Relaxed structures: Hf3Si3N8

In Hf3Si3N8, one Si atom in 6 was replaced by Ga or In. All runs used one cell of 28 atoms, in which the atoms and the lattice relaxed.

Ga substituting for Si in Hf3Si3N8 (R3), 1 in 6, relaxed in PBEsol (VASP):
28
Lattice="-4.141 -5.7595 0.0022 4.3096 -3.0169 4.653 -3.9764 2.7456 4.1654" pbc="T T T"
N -2.614 -3.255 0.722
Si -3.452 -6.133 1.857
Hf -4.552 -3.39 2.051
N -2.039 -7.057 2.19
N -0.743 -1.273 2.323
N -3.208 -4.832 3.045
Si -3.37 1.285 3.193
Ga -1.269 -4.413 3.406
N -5.117 -2.977 3.906
Si -1.366 -1.197 3.924
N 1.151 -3 4.147
N -2.797 -0.13 4.145
N -7.806 -3.018 4.296
Hf -4.684 -1.105 4.325
N -0.705 -6.091 4.445
N -1.68 -2.826 4.644
Hf 1.502 -1.106 4.571
N -0.384 -0.433 5.137
Hf -4.197 -4.073 5.292
Hf 1.972 -4.169 5.536
N -4.023 -1.756 6.146
Si -1.201 -3.36 6.273
Hf -2.243 -0.632 6.447
N 2.007 -1.684 6.497
N 0.181 -4.345 6.571
N -2.597 -4.298 6.74
N -0.815 -2.087 7.494
Si -3.235 -4.332 8.332

In substituting for Si in Hf3Si3N8 (R3), 1 in 6, spin-polarized, relaxed in PBEsol (VASP):
28
Lattice="-4.1374 -5.7603 -0.0695 4.3488 -2.9874 4.6749 -4.0613 2.8713 4.3265" pbc="T T T"
N -2.582 -3.291 0.705
Si -3.498 -6.173 1.717
Hf -4.688 -3.323 2.057
N -2.144 -7.114 2.188
N -0.819 -1.174 2.406
N -3.226 -4.704 2.644
Si -3.432 1.374 3.289
In -1.167 -4.188 3.519
N -5.025 -2.99 4.014
Si -1.388 -0.942 4.017
N 1.158 -3.099 4.145
Si 0.772 -7.1 4.188
N -2.863 -0.019 4.247
N -7.854 -2.97 4.327
Hf -4.719 -1.055 4.345
N -0.71 -6.201 4.448
Hf 1.48 -1.158 4.592
N -1.65 -2.531 4.859
N -0.293 -0.148 5.116
Hf 1.948 -4.189 5.625
Hf -4.368 -3.851 5.679
N -4.04 -1.648 6.185
Si -1.204 -3.228 6.412
N 0.16 -4.266 6.619
N 1.929 -1.575 6.574
Hf -2.272 -0.581 6.576
N -2.586 -4.147 6.944
N -0.815 -1.979 7.611
